CsRb2LaI6 (R3)

This crystal was modelled from CsRb2YI6 (R3) by replacing Y by La.

How was it computed?
We optimised the atoms and lattice with plane-wave r2SCAN in our DFT code, keeping the symmetry. We then ran G0W0@HSE06 (VASP) on the result. For comparison we relaxed it with PBEsol (our DFT code).

Computing times, on virtual CPUs of a shared AMD EPYC server
Method | k-points | One run
r2SCAN (our DFT code) | 3×3×3 | 74 s on 1 CPU
PBEsol (our DFT code) | 3×3×3 | 50 s on 1 CPU
r2SCAN+D3(BJ) (our DFT code) | 3×3×3 | 66 s on 1 CPU
DD-RSH-CAM (VASP) | 2×2×2 | not given
HSE06 (VASP) | 2×2×2 | not given
G0W0@HSE06 (VASP) | 1×1×1 | not given
evGW@r2SCAN (VASP) | 2×2×2 | not given
One run is the wall time to compute the 10-atom cell from scratch, at fixed geometry with those k-points, plus any analysis of its bands, orbitals and charges, which differs between methods. One run of DD-RSH-CAM (VASP) leaves out the run for its permittivity. Semilocal runs correct the energies, forces and stresses of HSE06 (VASP) for a coarse k-mesh, and a single run's time leaves them out.

The G0W0@HSE06 gap is rough, as its basis and k-mesh aren't fully converged. Spin-orbit coupling is left out of the properties listed below, though the crystal holds I. The formation energy's elemental references include the I2 molecule.

Where are the atoms?
{"space_group": "R3 (No. 146, hexagonal axes)", "abc_angstrom": [9.136, 9.136, 23.511], "angles": [90, 90, 120], "sites": [["Rb", "3a", 0, 0, 0.1991], ["Rb", "3a", 0, 0, 0.7138], ["La", "3a", 0, 0, 0.5089], ["I", "9b", 0.3287, 0.3916, 0.2605], ["I", "9b", 0.0583, 0.3553, 0.1027], ["Cs", "3a", 0, 0, 0.9966]]}

What does the calculation predict?
Property | r2SCAN | G0W0@HSE06 | PBEsol
Band gap (eV) | 3.71 | 6.23 | 3.40
Formation energy (eV/atom) | −1.896 | n/a | −1.689
Volume per atom (Å³) | 56.65 | n/a | 54.08
Bulk modulus (GPa) | n/a | n/a | 8
Mean electronic permittivity | 2.80 | n/a | 3.05
Shear modulus (GPa) | n/a | n/a | 2

In r2SCAN the gap is direct; the valence edge is mainly I p; the conduction edge is mainly La f. evGW@r2SCAN tends to overestimate gaps. The self-consistent evGW@r2SCAN in the program VASP gives a band gap of 6.77 eV.

What is known of its stability?
At 0 K, r2SCAN finds a vibration that is very soft or unstable.